Relaxed structures: SnGe3

In SnGe3, a fraction x of the Ge atoms was replaced by Si. Every composition used one cell of 12 atoms with 9 of these sites, and the atoms and the lattice relaxed.

SnGe3 (P3m1), relaxed in r2SCAN (VASP):
{"group": "P3m1", "cell": {"a": 4.161, "c": 6.882}, "sites": [["Ge", "1a", 0, 0, 0.0496], ["Ge", "1b", "1/3", "2/3", 0.5776], ["Ge", "1b", "1/3", "2/3", 0.9365], ["Sn", "1a", 0, 0, 0.4362]]}

Sn3SiGe8 (P31m), relaxed in PBEsol (VASP):
{"group": "P31m", "cell": {"a": 7.16, "c": 6.848}, "sites": [["Ge", "2b", "1/3", "2/3", 0.0497], ["Ge", "3c", 0, 0.6688, 0.5784], ["Ge", "3c", 0, 0.6724, 0.9384], ["Si", "1a", 0, 0, 0.0479], ["Sn", "1a", 0, 0, 0.4282], ["Sn", "2b", "1/3", "2/3", 0.4369]]}

Sn3Si5Ge4 (P31m), relaxed in r2SCAN (VASP):
{"group": "P31m", "cell": {"a": 7.071, "c": 6.772}, "sites": [["Ge", "1a", 0, 0, 0.0581], ["Ge", "1a", 0, 0, 0.4222], ["Ge", "2b", "1/3", "2/3", 0.0642], ["Si", "2b", "1/3", "2/3", 0.4213], ["Si", "3c", 0, 0.3344, 0.9507], ["Sn", "3c", 0, 0.338, 0.5656]]}

Sn3Si5Ge4 (P31m), relaxed in PBEsol (VASP):
{"group": "P31m", "cell": {"a": 7.057, "c": 6.751}, "sites": [["Ge", "1a", 0, 0, 0.5782], ["Ge", "1a", 0, 0, 0.9428], ["Ge", "2b", "1/3", "2/3", 0.9365], ["Si", "2b", "1/3", "2/3", 0.5789], ["Si", "3c", 0, 0.3344, 0.0488], ["Sn", "3c", 0, 0.3381, 0.4338]]}

Sn3Si8Ge (P31m), relaxed in r2SCAN (VASP):
{"group": "P31m", "cell": {"a": 6.996, "c": 6.709}, "sites": [["Ge", "1a", 0, 0, 0.936], ["Si", "1a", 0, 0, 0.576], ["Si", "2b", "1/3", "2/3", 0.5846], ["Si", "2b", "1/3", "2/3", 0.9368], ["Si", "3c", 0, 0.3391, 0.0466], ["Sn", "3c", 0, 0.3352, 0.4351]]}
